Crystal record: Ca2ZnSSe2 (Cmc21)

This crystal was built from Mg2ZnSSe2 (Cmc21) by replacing Mg by Ca.

Structure relaxed by r2SCAN in our DFT code. Also run on that structure: the hybrid HSE06 (VASP). Relaxed separately: PBEsol (our DFT code) and the machine-learned potential MACE-MPA-0.

Computing times, on virtual CPUs of a shared AMD EPYC server
Method | k-points | One run
r2SCAN (our DFT code) | 4×4×4 | 1.6 min on 1 CPU
PBEsol (our DFT code) | 4×4×4 | 45 s on 1 CPU
TPSS (VASP) | 4×4×4 | not given
HSE06 (VASP) | 2×2×2 | not given
HSE12 (our DFT code) | 2×2×2 | 93 s on 1 CPU
MACE-MPA-0 | n/a | under 1 s on 1 CPU
One run is the wall time to compute the 12-atom cell from scratch, at fixed geometry with those k-points, plus any analysis of its bands, orbitals and charges, which differs between methods.

The cell's proportions changed by 25% as it relaxed. The formation energy's elemental references include the S8 molecule.

Orthorhombic, Cmc21 (No. 36), with a = 14.032 Å, b = 7.889 Å, c = 5.993 Å
Ca 8b (0.3415, 0.321, 0.440)
S 4a (0, 0.629, 0.408)
Zn 4a (0, 0.650, 0.022)
Se 8b (0.1494, 0.187, 0.436)

Ca has 1 S at 2.70 and 4 Se at 2.89 to 3.03 Å; Zn has 2 S at 2.30 to 2.32 and 2 Se at 2.51 Å.

Property | Method and value
Band gap (eV) | r2SCAN gives 2.85, HSE06 gives 3.33, PBEsol gives 2.28
Formation energy (eV/atom) | r2SCAN gives −1.727, PBEsol gives −1.488, MACE-MPA-0 gives −1.498
Volume per atom (Å³) | r2SCAN gives 27.64, PBEsol gives 26.90, MACE-MPA-0 gives 28.26
Mean static permittivity | r2SCAN gives 8.7, PBEsol gives 9.2
Bulk modulus (GPa) | PBEsol gives 45, MACE-MPA-0 gives 42
Harmonic-mean electron mass (m_e) | PBEsol gives 0.287
Harmonic-mean hole mass (m_e) | r2SCAN gives 0.51, PBEsol gives 0.44

In r2SCAN the valence edge is mainly Se p and S p. mBEEF in the program VASP has no result, as its relaxation didn't settle in 14 steps.

At 0 K, r2SCAN finds no imaginary vibration at the zone centre.